Relaxed structures from a DFT study of Zn on Hf's site in HfZrO4 (Cmmm)

They can include metastable forms and reference structures, such as a clean host or a free molecule. Learned potentials proposed many of the starting structures, and made any amorphous part.

A periodic cell (Hf11O48ZnZr12, charge -2), relaxed in r2SCAN:
72
Lattice="6.855 -6.8707 0 -6.855 -6.8707 0 0 0 -9.7154" pbc="T T T"
Zn 0.003 -0.012 -9.713
Zr -0.003 -10.354 -8.101
O -3.442 -8.99 -8.096
O 3.436 -8.99 -8.095
O -0.002 -8.19 -8.098
Zr -3.488 -6.873 -8.123
Zr 3.482 -6.872 -8.122
O -0.001 -5.551 -8.099
O -3.442 -4.754 -8.096
O 3.434 -4.754 -8.095
Zr -0.003 -3.389 -8.101
O -0.002 -12.366 -8.01
O -0.002 -1.373 -8.017
O -1.359 -10.276 -6.469
O 1.352 -10.275 -6.469
Hf 3.424 -10.307 -6.479
O -4.77 -6.871 -6.464
O -2.088 -6.873 -6.486
Hf -0.004 -6.872 -6.492
O 2.08 -6.872 -6.485
O 4.762 -6.871 -6.465
Hf 6.851 -6.87 -6.519
O -1.359 -3.465 -6.472
O 1.352 -3.466 -6.47
Hf 3.424 -3.437 -6.478
O -0.005 -12.405 -4.858
Zr -0.004 -10.32 -4.858
O -3.445 -8.986 -4.859
O 3.435 -8.986 -4.86
O -0.003 -8.191 -4.858
Zr -3.402 -6.872 -4.86
Zr 3.396 -6.872 -4.859
O -0.005 -5.551 -4.859
O -3.443 -4.758 -4.859
O 3.435 -4.757 -4.859
Zr -0.005 -3.424 -4.859
O -0.004 -1.339 -4.858
O -4.769 -6.872 -3.256
O 4.762 -6.872 -3.256
O -1.36 -10.276 -3.249
O 1.351 -10.276 -3.248
Hf 3.422 -10.306 -3.24
O -2.089 -6.872 -3.233
Hf -0.003 -6.873 -3.225
O 2.08 -6.872 -3.235
Hf 6.852 -6.871 -3.199
O -1.36 -3.466 -3.249
O 1.351 -3.465 -3.249
Hf 3.423 -3.436 -3.239
O -0.004 -12.367 -1.707
O -0.006 -1.375 -1.703
Zr -0.004 -10.355 -1.615
O -3.441 -8.989 -1.623
O 3.434 -8.99 -1.623
O -0.004 -8.193 -1.622
Zr -3.487 -6.872 -1.598
Zr 3.485 -6.872 -1.597
O -0.003 -5.551 -1.62
O -3.442 -4.755 -1.623
O 3.433 -4.755 -1.624
Zr -0.005 -3.389 -1.619
O -1.358 -10.293 0
O 1.35 -10.294 -0.002
Hf 3.424 -10.308 -0.002
O -4.768 -6.876 -0.002
O -2.093 -6.87 -0.003
Hf -0.001 -6.871 -0.002
O 2.087 -6.871 -0.002
O 4.761 -6.872 -0.001
O -1.357 -3.451 -0.001
O 1.349 -3.449 -0.003
Hf 3.423 -3.438 -0.002

A periodic cell (Hf11O48ZnZr12), relaxed in r2SCAN:
72
Lattice="6.855 -6.8707 0 -6.855 -6.8707 0 0 0 -9.7154" pbc="T T T"
O -1.339 -10.333 -9.682
O -2.2 -6.865 -9.704
O 4.72 -6.856 -9.701
O -5.415 -6.307 -8.978
O 0.472 -12.444 -8.079
Zr 0.061 -10.234 -8.118
O 3.419 -8.968 -8.099
O -3.479 -8.943 -8.129
O 0.003 -8.191 -8.112
Zr 3.407 -6.854 -8.128
O -0.036 -5.576 -8.112
O -3.385 -4.724 -8.078
O 3.4 -4.741 -8.105
Zr -0.005 -3.433 -8.102
Zr -3.454 -6.82 -8.042
O -0.112 -1.405 -8.02
O -1.331 -10.39 -6.55
Hf -3.434 -10.294 -6.495
Hf 3.439 -10.275 -6.472
O 1.358 -10.246 -6.46
Hf 0.016 -6.859 -6.477
O 2.078 -6.87 -6.467
O -2.112 -6.841 -6.501
O 4.782 -6.802 -6.516
O -1.348 -3.481 -6.457
O 1.354 -3.47 -6.477
Hf -0.016 -0.128 -6.457
O -4.783 -6.943 -6.425
O 0.018 -12.445 -4.883
Zr -0.009 -10.358 -4.87
O -3.405 -8.973 -4.875
O 3.468 -8.961 -4.851
O -0.026 -8.215 -4.896
Zr -3.471 -6.854 -4.9
Zr 3.465 -6.845 -4.875
O 0.016 -5.582 -4.858
O -3.454 -4.75 -4.861
O 3.438 -4.739 -4.866
Zr -0.004 -3.477 -4.854
O 0.013 -1.363 -4.859
Hf -3.428 -10.29 -3.253
O -1.36 -10.277 -3.257
O 1.343 -10.272 -3.26
O -2.024 -6.873 -3.32
Hf 0.097 -6.947 -3.254
O 2.117 -6.877 -3.254
O 4.792 -6.871 -3.254
O 1.358 -3.482 -3.253
Hf 3.418 -10.284 -3.244
Hf -6.827 -6.861 -3.187
O -4.718 -6.87 -3.217
O -1.358 -3.485 -3.249
Zr -3.219 -6.849 -1.79
O -0.016 -12.39 -1.723
O -0.047 -5.59 -1.653
O 0.04 -1.406 -1.716
Zr -0.013 -10.397 -1.622
O 3.452 -8.98 -1.625
O -3.467 -8.93 -1.599
O -0.062 -8.202 -1.62
Zr 3.493 -6.855 -1.616
O -3.46 -4.781 -1.611
O 3.447 -4.735 -1.636
Zr 0.006 -3.447 -1.63
Zn -0.199 -0.324 -0.079
Hf -3.424 -10.305 -0.006
O 1.36 -10.265 -0.026
Hf 3.438 -10.293 0
Hf -0.01 -6.862 -0.029
O 2.047 -6.858 -0.036
O -1.348 -3.459 -0.021
O 1.347 -3.469 -0.006

A periodic cell (Hf11O48ZnZr12, charge +2, atomic moments summing to 1.7 μB), relaxed in r2SCAN:
72
Lattice="6.855 -6.8707 0 -6.855 -6.8707 0 0 0 -9.7154" pbc="T T T"
O -1.354 -10.346 -9.691
O -2.173 -6.863 -9.699
O -5.46 -6.114 -8.954
O 0.516 -12.419 -8.093
Zr 0.003 -10.116 -8.134
O 3.412 -8.98 -8.102
O -3.473 -8.946 -8.136
O -0.03 -8.135 -8.108
Zr 3.425 -6.862 -8.128
O -0.025 -5.543 -8.104
O -3.411 -4.766 -8.104
O 3.388 -4.748 -8.105
Zr -0.01 -3.405 -8.116
O -0.033 -1.33 -8.102
Zr -3.319 -6.861 -7.978
O -1.344 -10.375 -6.551
O 1.335 -10.299 -6.514
Hf 3.416 -10.294 -6.482
O -4.754 -6.958 -6.451
O -2.071 -6.858 -6.457
O 2.101 -6.87 -6.468
Hf 0.061 -6.828 -6.46
O 4.821 -6.821 -6.521
O -1.357 -3.442 -6.478
O 1.338 -3.442 -6.481
Hf 3.409 -3.434 -6.492
Hf 0.014 -0.192 -6.406
O 0.049 -12.471 -4.894
Zr -0.022 -10.368 -4.885
O -3.413 -8.98 -4.871
O 3.448 -8.981 -4.862
O 0.006 -8.226 -4.902
Zr -3.496 -6.868 -4.866
Zr 3.486 -6.862 -4.873
O -3.457 -4.766 -4.87
O 3.434 -4.75 -4.87
Zr -0.022 -3.502 -4.854
O 0.023 -5.584 -4.843
O 0.022 -1.38 -4.826
O -1.36 -10.309 -3.261
O 1.328 -10.309 -3.259
O -2.028 -6.886 -3.311
O 2.117 -6.891 -3.268
O 1.345 -3.481 -3.256
Hf 3.417 -3.423 -3.252
Hf 3.406 -10.306 -3.248
Hf 0.094 -6.973 -3.249
Hf -6.816 -6.853 -3.17
O -4.718 -6.871 -3.196
O 4.805 -6.871 -3.245
O -1.372 -3.488 -3.249
Zr -3.195 -6.865 -1.77
O -0.005 -12.43 -1.653
O -0.049 -5.587 -1.664
O 0.07 -1.4 -1.699
Zr -0.014 -10.402 -1.623
O 3.436 -8.988 -1.637
O -3.466 -8.937 -1.599
O -0.068 -8.206 -1.608
Zr 3.46 -6.861 -1.624
O -3.476 -4.797 -1.603
O 3.426 -4.743 -1.642
Zr -0.007 -3.452 -1.636
Zn -0.266 -0.302 -0.122
Hf 3.421 -10.294 -0.013
O 1.34 -10.243 -0.014
O 2.048 -6.863 -0.026
Hf 0.006 -6.818 -0.04
O 4.7 -6.837 -0.003
O 1.336 -3.475 -0.015
O -1.358 -3.436 -0.023
Hf 3.413 -3.444 -0.012

A periodic cell (Hf11O48ZnZr12, charge +1, atomic moments summing to 0.9 μB), relaxed in r2SCAN:
72
Lattice="6.855 -6.8707 0 -6.855 -6.8707 0 0 0 -9.7154" pbc="T T T"
O -1.352 -10.338 -9.69
O -2.176 -6.865 -9.695
O 4.694 -6.838 -9.712
O -5.472 -6.141 -8.945
O 0.498 -12.415 -8.077
Zr 0.004 -10.11 -8.137
O 3.417 -8.981 -8.105
O -3.473 -8.946 -8.135
O -0.025 -8.131 -8.109
Zr 3.42 -6.86 -8.126
O -0.027 -5.541 -8.103
O -3.42 -4.773 -8.11
O 3.388 -4.747 -8.104
Zr -0.004 -3.404 -8.117
O -0.029 -1.326 -8.099
Zr -3.324 -6.864 -7.978
O -1.342 -10.375 -6.556
O 1.339 -10.302 -6.519
Hf 3.423 -10.294 -6.486
O -4.757 -6.959 -6.45
O -2.071 -6.857 -6.457
O 2.1 -6.866 -6.466
Hf 0.062 -6.822 -6.459
O 4.818 -6.826 -6.52
O -1.354 -3.445 -6.482
O 1.339 -3.445 -6.479
Hf 3.408 -3.44 -6.491
Hf 0.007 -0.195 -6.399
O 0.045 -12.474 -4.893
Zr -0.019 -10.371 -4.885
O -3.409 -8.981 -4.875
O 3.447 -8.982 -4.869
O 0.006 -8.225 -4.909
Zr -3.499 -6.868 -4.87
Zr 3.489 -6.861 -4.871
O -3.458 -4.765 -4.873
O 3.437 -4.75 -4.872
Zr -0.019 -3.501 -4.854
O 0.022 -5.585 -4.84
O 0.018 -1.378 -4.819
O -1.353 -10.308 -3.265
O 1.329 -10.297 -3.265
Hf 3.407 -10.301 -3.251
O -2.029 -6.888 -3.315
O 2.118 -6.89 -3.267
O -1.369 -3.488 -3.252
O 1.348 -3.486 -3.262
Hf 3.419 -3.427 -3.256
Hf 0.097 -6.975 -3.249
O -4.712 -6.873 -3.193
O 4.799 -6.872 -3.245
Hf -6.82 -6.849 -3.158
Zr -3.194 -6.867 -1.768
O -0.009 -12.42 -1.652
O -0.054 -5.585 -1.669
O 0.056 -1.396 -1.7
Zr -0.01 -10.406 -1.623
O 3.436 -8.989 -1.636
O -3.463 -8.938 -1.599
O -0.068 -8.202 -1.603
Zr 3.469 -6.858 -1.624
O -3.477 -4.798 -1.605
O 3.433 -4.74 -1.643
Zr -0.001 -3.442 -1.638
Zn -0.278 -0.311 -0.121
Hf 3.428 -10.291 -0.016
O 1.342 -10.248 -0.011
O 2.048 -6.858 -0.027
Hf 0.008 -6.81 -0.043
O 1.339 -3.475 -0.016
O -1.355 -3.444 -0.022
Hf 3.414 -3.45 -0.012

A periodic cell (Hf23O96ZnZr24, charge -2), relaxed in r2SCAN:
144
Lattice="-13.71 0 0 -6.855 -6.8707 9.7154 -6.855 6.8707 9.7154" pbc="T T T"
O -11.612 0 0
O -8.938 0 0
Hf -6.854 0 0
O -4.771 0 -0.001
O -2.098 0 0
Zr -10.339 0 1.59
Zr -3.37 0 1.59
O -15.795 -0.001 3.249
Hf -13.71 0 3.168
O -11.624 0 3.249
O -8.936 0 3.231
Hf -6.855 0 3.241
O -4.773 0 3.231
Zr -13.71 -3.43 4.85
Zr -10.268 0 4.838
Zr -3.441 0 4.839
Zr -6.855 -3.44 4.866
O -17.133 -2.114 4.854
O -10.287 -2.114 4.854
O -13.71 -1.33 4.862
O -6.854 -1.321 4.854
O -13.71 1.331 4.862
O -6.855 1.321 4.854
O -17.133 2.114 4.854
O -10.286 2.114 4.854
Zr -6.855 3.44 4.865
Hf -13.71 0 6.447
Hf -17.139 -3.433 6.477
O -15.056 -3.436 6.479
O -12.364 -3.436 6.479
Hf -10.28 -3.433 6.477
O -8.209 -3.408 6.468
O -5.5 -3.409 6.468
O -15.795 0 6.473
O -11.625 0 6.473
O -8.94 0 6.478
Hf -6.855 0 6.498
O -4.77 0 6.478
Hf -17.139 3.433 6.477
O -15.056 3.436 6.479
O -12.364 3.436 6.479
Hf -10.28 3.433 6.477
O -8.209 3.409 6.468
O -5.501 3.409 6.468
O -6.855 -5.498 8.02
O -6.855 5.499 8.023
O -13.71 -5.544 8.1
O -17.14 -4.751 8.093
O -10.278 -4.751 8.093
Zr -6.855 -3.487 8.102
Zr -13.71 -3.434 8.096
O -17.129 -2.11 8.098
O -10.291 -2.11 8.098
O -13.709 -1.321 8.094
O -6.854 -1.32 8.095
Zr -17.136 0 8.094
Zr -10.284 0 8.094
O -13.71 1.321 8.094
O -6.855 1.321 8.095
O -17.128 2.11 8.097
O -10.29 2.11 8.097
Zr -13.71 3.434 8.095
Zr -6.855 3.487 8.102
O -17.141 4.751 8.093
O -10.278 4.751 8.093
O -13.71 5.544 8.1
O -19.212 -3.42 9.715
Hf -17.142 -3.439 9.715
O -15.056 -3.433 9.715
O -12.363 -3.433 9.715
Hf -10.277 -3.439 9.715
O -8.207 -3.419 9.715
O -18.476 0 9.715
O -15.787 0 9.715
Hf -13.71 0 9.715
O -11.632 0 9.715
O -8.943 0 9.715
Hf -6.855 0 9.715
O -19.212 3.42 9.715
Hf -17.142 3.439 9.715
O -15.056 3.433 9.715
O -12.363 3.433 9.715
Hf -10.277 3.439 9.715
O -8.207 3.42 9.715
Zn -20.563 6.866 9.717
O -13.71 -5.544 11.331
O -17.141 -4.751 11.337
O -10.278 -4.751 11.337
Zr -20.564 -3.486 11.329
Zr -13.71 -3.434 11.335
O -17.129 -2.11 11.333
O -10.291 -2.11 11.333
O -20.564 -1.32 11.335
O -13.709 -1.321 11.337
Zr -17.135 0 11.337
Zr -10.283 0 11.337
O -20.565 1.321 11.336
O -13.71 1.321 11.337
O -17.128 2.11 11.333
O -10.29 2.11 11.333
Zr -13.71 3.434 11.335
Zr -20.564 3.487 11.328
O -17.141 4.751 11.337
O -10.279 4.751 11.337
O -13.709 5.544 11.331
O -20.565 -5.497 11.411
O -20.564 5.5 11.407
Hf -20.564 0 12.932
O -21.919 -3.408 12.962
O -19.21 -3.408 12.963
Hf -17.139 -3.433 12.953
O -15.056 -3.436 12.951
O -12.364 -3.436 12.951
Hf -10.28 -3.433 12.953
O -22.65 0 12.952
O -18.479 0 12.952
O -15.795 0 12.958
Hf -13.71 0 12.984
O -11.624 0 12.957
O -21.918 3.41 12.962
O -19.211 3.41 12.962
Hf -17.139 3.433 12.953
O -15.055 3.436 12.951
O -12.364 3.436 12.951
Hf -10.28 3.433 12.953
Zr -20.565 -3.44 14.565
O -17.133 -2.114 14.577
O -10.287 -2.114 14.577
O -20.564 -1.321 14.576
O -13.709 -1.331 14.568
Zr -23.978 0 14.592
Zr -17.151 0 14.592
O -20.565 1.322 14.576
O -13.71 1.33 14.568
O -17.133 2.114 14.577
O -10.286 2.114 14.576
O -22.646 0 16.2
Hf -20.564 0 16.189
O -18.483 0 16.2
O -15.795 0 16.181
O -11.624 0 16.181
Hf -13.709 0 16.262
Zr -24.048 0 17.84
Zr -17.079 0 17.84

A periodic cell (Hf23O96ZnZr24), relaxed in r2SCAN:
144
Lattice="-13.71 0 0 -6.855 -6.8707 9.7154 -6.855 6.8707 9.7154" pbc="T T T"
O -9.068 0.006 0.021
Hf -6.88 -0.002 0.012
O -2.132 0.003 0.023
Zr -3.436 -0.01 1.601
Zr -10.312 0.052 1.722
O -8.958 0.026 3.244
O -15.774 0.065 3.218
Hf -13.703 -0.131 3.256
O -11.623 -0.067 3.344
Hf -6.843 0.001 3.251
O -4.778 -0.007 3.251
O -6.869 -1.331 4.844
Zr -17.122 0.004 4.848
O -17.111 -2.113 4.852
O -10.269 -2.108 4.872
O -13.722 -1.357 4.886
Zr -10.269 0.01 4.906
O -13.7 1.295 4.862
O -6.86 1.31 4.859
O -17.123 2.115 4.87
O -10.282 2.124 4.858
Zr -13.702 3.39 4.852
Zr -6.844 3.434 4.864
O -15.06 -3.462 6.486
O -12.36 -3.459 6.484
Hf -17.147 -3.42 6.474
Hf -10.271 -3.434 6.479
O -8.203 -3.425 6.47
O -5.501 -3.409 6.464
O -15.785 0.002 6.477
Hf -13.708 0.002 6.49
O -11.626 -0.005 6.499
O -8.924 -0.004 6.507
Hf -6.84 -0.037 6.487
O -4.756 -0.008 6.467
Hf -17.141 3.44 6.473
O -15.057 3.439 6.478
O -12.365 3.434 6.48
Hf -10.271 3.436 6.487
O -8.198 3.407 6.471
O -5.493 3.404 6.466
O -6.848 -5.525 7.999
O -6.8 5.472 8.015
O -13.766 -5.572 8.09
O -17.157 -4.779 8.107
O -10.268 -4.761 8.093
Zr -6.853 -3.531 8.099
Zr -13.7 -3.442 8.098
O -17.111 -2.113 8.098
O -10.272 -2.12 8.108
O -13.711 -1.332 8.102
O -6.848 -1.336 8.1
Zr -17.128 0.006 8.093
Zr -10.275 -0.006 8.107
O -13.713 1.318 8.103
O -6.832 1.3 8.086
O -17.128 2.13 8.096
O -10.288 2.107 8.103
Zr -13.712 3.424 8.098
Zr -6.847 3.429 8.095
O -17.177 4.806 8.114
O -10.277 4.756 8.1
O -13.766 5.545 8.102
Zn -7.057 6.544 9.648
O -12.35 -3.453 9.712
Hf -10.26 -3.451 9.717
O -19.189 -3.405 9.704
Hf -17.117 -3.426 9.727
O -15.042 -3.441 9.716
O -18.47 0.009 9.712
O -15.788 0.009 9.717
Hf -13.71 -0.008 9.728
O -11.624 -0.009 9.719
O -8.921 -0.009 9.712
Hf -6.836 -0.001 9.685
O -19.222 3.416 9.726
Hf -17.148 3.449 9.721
O -15.066 3.446 9.716
O -12.369 3.443 9.715
Hf -10.282 3.435 9.717
O -8.206 3.413 9.704
O -8.175 -3.481 9.757
O -19.12 -6.312 10.473
O -13.737 -5.555 11.331
O -10.307 -4.769 11.331
Zr -20.489 -3.368 11.317
Zr -13.688 -3.436 11.339
O -17.13 -2.092 11.331
O -10.257 -2.123 11.338
O -20.533 -1.331 11.334
O -13.705 -1.331 11.334
Zr -17.139 0.021 11.334
Zr -10.257 -0.008 11.305
O -20.565 1.293 11.336
O -13.715 1.32 11.334
O -17.132 2.136 11.34
O -10.283 2.103 11.331
Zr -20.581 3.428 11.337
Zr -13.715 3.427 11.338
O -10.284 4.747 11.347
O -17.204 4.804 11.313
O -13.744 5.55 11.333
O -20.089 -5.583 11.355
O -17.082 -4.72 11.371
O -20.674 5.461 11.431
O -21.873 -3.543 12.899
Hf -10.263 -3.461 12.944
O -22.64 -0.007 12.947
O -11.628 -0.005 12.913
O -15.068 3.448 12.946
O -12.342 -3.462 12.951
O -19.193 -3.382 12.981
Hf -17.112 -3.395 12.973
O -15.036 -3.417 12.956
Hf -20.55 0.002 12.955
O -18.471 -0.002 12.962
O -15.787 0.001 12.95
Hf -13.721 -0.01 12.972
O -21.921 3.365 12.982
O -19.223 3.419 12.969
O -12.367 3.435 12.951
Hf -10.285 3.421 12.954
Hf -17.151 3.463 12.959
Zr -10.333 -0.004 14.497
O -23.971 -2.116 14.554
O -17.112 -2.096 14.598
O -20.564 -1.345 14.567
O -13.676 -1.334 14.558
Zr -17.105 0.013 14.579
O -20.537 1.295 14.583
O -13.688 1.317 14.562
O -17.131 2.122 14.564
O -10.3 2.102 14.581
Zr -20.571 3.391 14.582
Zr -13.717 3.421 14.577
O -22.598 -0.003 16.111
Hf -20.476 -0.037 16.182
O -18.458 -0.003 16.198
O -15.772 -0.008 16.194
Hf -13.679 0.001 16.248
O -11.573 -0.006 16.198
Zr -23.797 0.021 17.639
Zr -17.081 0.002 17.834
O -18.525 -0.006 19.418

A periodic cell (Hf23O96ZnZr24, charge +1, atomic moments summing to 0.9 μB), relaxed in r2SCAN:
144
Lattice="-13.71 0 0 -6.855 -6.8707 9.7154 -6.855 6.8707 9.7154" pbc="T T T"
O -9.053 -0.003 0.023
Hf -6.867 -0.002 0.018
Zr -3.43 -0.006 1.607
Zr -10.193 0.006 1.779
O -15.743 0.04 3.216
Hf -13.687 -0.183 3.322
O -11.603 -0.066 3.321
O -8.92 0.005 3.288
Hf -6.797 -0.001 3.263
O -4.754 -0.008 3.261
O -17.11 -2.112 4.864
O -10.27 -2.11 4.877
O -13.706 -1.363 4.924
O -6.849 -1.335 4.854
Zr -17.102 0.004 4.863
Zr -10.285 0.004 4.941
O -13.685 1.28 4.854
O -6.846 1.307 4.867
O -17.113 2.113 4.868
O -10.288 2.112 4.862
Zr -13.706 3.388 4.853
Zr -6.848 3.432 4.866
O -15.06 -3.465 6.492
O -12.36 -3.456 6.492
Hf -17.145 -3.43 6.475
Hf -10.271 -3.434 6.489
O -8.198 -3.435 6.482
O -5.502 -3.426 6.476
O -15.775 0.006 6.489
Hf -13.706 0.016 6.529
O -11.623 -0.003 6.519
O -8.92 -0.009 6.511
Hf -6.832 -0.045 6.488
O -4.746 -0.01 6.47
Hf -17.14 3.437 6.473
O -15.05 3.432 6.474
O -12.366 3.429 6.477
Hf -10.272 3.434 6.49
O -8.199 3.417 6.474
O -5.491 3.404 6.464
O -6.771 5.48 8.015
O -13.762 -5.577 8.09
O -6.841 -5.547 8.055
O -17.165 -4.79 8.119
O -10.279 -4.761 8.098
Zr -6.847 -3.53 8.105
Zr -13.704 -3.445 8.104
O -17.117 -2.119 8.101
O -10.269 -2.119 8.116
O -13.709 -1.332 8.113
O -6.844 -1.328 8.119
Zr -17.128 0.003 8.102
Zr -10.262 -0.005 8.128
O -13.709 1.32 8.123
O -6.828 1.314 8.075
O -17.123 2.126 8.098
O -10.281 2.11 8.106
Zr -13.706 3.426 8.104
Zr -6.84 3.437 8.09
O -17.166 4.803 8.117
O -10.28 4.758 8.099
O -13.761 5.543 8.105
Zn -7.112 6.561 9.597
O -9.001 -6.851 9.736
O -12.359 -3.458 9.721
Hf -10.277 -3.452 9.723
O -19.206 -3.392 9.729
Hf -17.126 -3.423 9.721
O -15.051 -3.448 9.723
O -18.468 0.014 9.72
O -15.785 0.001 9.723
Hf -13.706 -0.013 9.748
O -11.619 -0.008 9.728
O -8.912 0.009 9.722
Hf -6.83 0.051 9.677
O -19.214 3.419 9.722
Hf -17.138 3.436 9.72
O -15.059 3.445 9.721
O -12.364 3.446 9.719
Hf -10.278 3.438 9.719
O -8.196 3.443 9.707
O -11.667 6.865 9.712
O -8.186 -3.484 9.757
O -19.153 -6.117 10.518
O -13.738 -5.561 11.343
O -10.305 -4.767 11.342
Zr -13.7 -3.44 11.344
Zr -20.546 -3.253 11.314
O -17.133 -2.108 11.34
O -10.25 -2.119 11.339
O -20.547 -1.271 11.337
O -13.707 -1.335 11.346
Zr -17.132 0.014 11.339
Zr -10.253 0 11.315
O -20.555 1.338 11.341
O -13.711 1.319 11.345
O -17.13 2.131 11.345
O -10.271 2.111 11.338
Zr -13.707 3.426 11.343
Zr -20.566 3.464 11.329
O -17.19 4.796 11.319
O -10.28 4.755 11.347
O -13.741 5.551 11.343
O -20.054 -5.547 11.376
O -17.106 -4.764 11.351
O -20.586 5.547 11.353
O -21.882 -3.517 12.908
Hf -10.275 -3.452 12.95
O -19.209 -3.432 12.939
O -11.625 -0.005 12.917
O -12.35 -3.458 12.954
Hf -17.124 -3.415 12.973
O -15.05 -3.439 12.958
O -22.633 0.005 12.954
Hf -20.546 0.046 12.967
O -18.469 0.007 12.965
O -15.782 -0.002 12.956
Hf -13.716 -0.013 12.979
O -21.905 3.431 12.974
Hf -17.145 3.444 12.971
O -15.064 3.447 12.954
O -12.361 3.441 12.958
Hf -10.281 3.432 12.956
O -19.223 3.451 12.973
Zr -10.331 -0.003 14.5
O -23.974 -2.114 14.562
O -17.129 -2.109 14.582
O -20.545 -1.345 14.551
O -13.675 -1.332 14.572
Zr -17.095 0.004 14.58
O -20.536 1.304 14.597
O -13.681 1.317 14.571
O -17.133 2.116 14.572
O -10.285 2.106 14.577
Zr -20.567 3.381 14.594
Zr -13.714 3.422 14.58
O -22.585 -0.01 16.101
Hf -20.471 -0.051 16.189
O -18.456 -0.008 16.193
O -15.767 -0.009 16.203
Hf -13.67 0.013 16.244
O -11.563 0.005 16.207
Zr -23.771 0.01 17.635
Zr -17.1 0.004 17.828

A periodic cell (Hf11O48ZnZr12, charge +1, net moment 1 μB), relaxed in HSE06:
72
Lattice="6.855 -6.8707 0 -6.855 -6.8707 0 0 0 -9.7154" pbc="T T T"
O -1.337 -10.338 -9.687
O -2.2 -6.859 -9.704
O 4.672 -6.844 -9.711
O -5.434 -6.073 -8.952
O 0.531 -12.445 -8.139
Zr 0.008 -10.113 -8.129
O 3.415 -8.969 -8.101
O -3.469 -8.936 -8.133
O -0.037 -8.144 -8.107
Zr 3.413 -6.859 -8.122
O -0.038 -5.542 -8.103
O -3.388 -4.767 -8.098
O 3.397 -4.752 -8.101
Zr -0.005 -3.409 -8.111
O -0.032 -1.346 -8.091
Zr -3.317 -6.857 -7.971
O -1.328 -10.37 -6.546
O 1.329 -10.309 -6.517
Hf 3.43 -10.29 -6.482
O -4.753 -6.933 -6.462
O -2.085 -6.861 -6.45
O 2.109 -6.865 -6.466
Hf 0.062 -6.822 -6.457
O 4.802 -6.83 -6.519
O -1.336 -3.441 -6.472
O 1.329 -3.446 -6.481
Hf 3.411 -3.435 -6.49
Hf 0.003 -0.197 -6.403
O 0.035 -12.465 -4.893
Zr -0.011 -10.371 -4.883
O -3.42 -8.97 -4.873
O 3.448 -8.969 -4.864
O 0.009 -8.234 -4.909
Zr -3.508 -6.864 -4.871
Zr 3.489 -6.86 -4.866
O -3.456 -4.768 -4.87
O 3.441 -4.756 -4.872
O 0.019 -5.577 -4.842
Zr -0.013 -3.5 -4.85
O 0.026 -1.381 -4.825
Hf -3.431 -10.297 -3.255
O -1.34 -10.306 -3.264
O 1.321 -10.301 -3.26
Hf 0.092 -6.984 -3.255
O -2.044 -6.887 -3.322
O 2.125 -6.891 -3.266
O -1.352 -3.487 -3.252
O 1.342 -3.49 -3.26
Hf 0.025 -13.709 -3.156
Hf 3.412 -10.297 -3.248
O -4.708 -6.862 -3.199
O 4.783 -6.868 -3.241
Zr -3.2 -6.864 -1.782
O -0.012 -12.413 -1.651
O -0.05 -5.583 -1.669
O 0.062 -1.415 -1.717
Zr -0.009 -10.411 -1.622
O 3.438 -8.979 -1.632
O -3.461 -8.93 -1.6
O -0.071 -8.207 -1.605
Zr 3.45 -6.858 -1.624
O -3.468 -4.799 -1.604
O 3.431 -4.747 -1.639
Zr 0.009 -3.453 -1.644
Zn -0.328 -0.406 -0.125
Hf 3.43 -10.291 -0.009
O 1.332 -10.24 -0.007
O 2.052 -6.854 -0.022
Hf 0.003 -6.813 -0.041
O 1.329 -3.475 -0.011
O -1.338 -3.432 -0.024
Hf 3.418 -3.449 -0.01

A periodic cell (Hf11O48ZnZr12), relaxed in HSE06:
72
Lattice="6.855 -6.8707 0 -6.855 -6.8707 0 0 0 -9.7154" pbc="T T T"
O -1.323 -10.334 -9.684
O -2.233 -6.861 -9.703
O 4.699 -6.848 -9.706
O -5.422 -6.31 -8.978
O 0.485 -12.462 -8.111
Zr 0.067 -10.234 -8.125
O 3.422 -8.962 -8.102
O -3.487 -8.928 -8.126
O -0.006 -8.204 -8.111
Zr 3.414 -6.854 -8.127
O -0.035 -5.574 -8.11
O -3.383 -4.73 -8.075
O 3.401 -4.743 -8.11
Zr -0.002 -3.434 -8.104
Zr -3.457 -6.814 -8.033
O -0.116 -1.422 -8.025
O -1.314 -10.388 -6.557
Hf -3.429 -10.292 -6.497
O 1.35 -10.255 -6.472
Hf 3.444 -10.274 -6.472
Hf 0.02 -6.861 -6.475
O 2.092 -6.87 -6.468
O -2.126 -6.842 -6.501
O 4.778 -6.809 -6.514
O -1.334 -3.483 -6.457
O 1.345 -3.468 -6.478
Hf -0.007 -0.137 -6.467
O -4.761 -6.941 -6.413
O 0.022 -12.44 -4.886
Zr -0.006 -10.365 -4.878
O -3.398 -8.967 -4.875
O 3.47 -8.953 -4.855
O -0.025 -8.222 -4.891
Zr -3.462 -6.857 -4.889
Zr 3.469 -6.844 -4.874
O 0.015 -5.578 -4.856
O -3.452 -4.758 -4.861
O 3.44 -4.744 -4.868
Zr -0.003 -3.477 -4.855
O 0.01 -1.373 -4.862
Hf -3.427 -10.29 -3.253
O -1.346 -10.286 -3.264
O 1.334 -10.273 -3.265
O -2.044 -6.869 -3.293
O 2.126 -6.879 -3.257
O 1.346 -3.481 -3.254
Hf 3.42 -10.281 -3.246
Hf -6.829 -6.859 -3.184
O -4.705 -6.872 -3.219
Hf 0.098 -6.944 -3.248
O 4.777 -6.867 -3.249
O -1.344 -3.481 -3.25
Zr -3.23 -6.848 -1.781
O -0.016 -12.384 -1.719
O 0.035 -1.399 -1.697
Zr -0.01 -10.406 -1.63
O 3.455 -8.972 -1.625
O -3.467 -8.92 -1.604
O -0.067 -8.205 -1.618
Zr 3.485 -6.852 -1.614
O -0.049 -5.58 -1.646
O -3.462 -4.787 -1.616
O 3.445 -4.738 -1.633
Zr 0.009 -3.435 -1.63
Zn -0.226 -0.33 -0.069
Hf -3.422 -10.295 -0.006
O 1.352 -10.256 -0.029
Hf -0.011 -6.862 -0.029
O 2.057 -6.859 -0.028
O -1.336 -3.457 -0.022
O 1.338 -3.461 -0.007
Hf -3.413 -3.426 -0.002
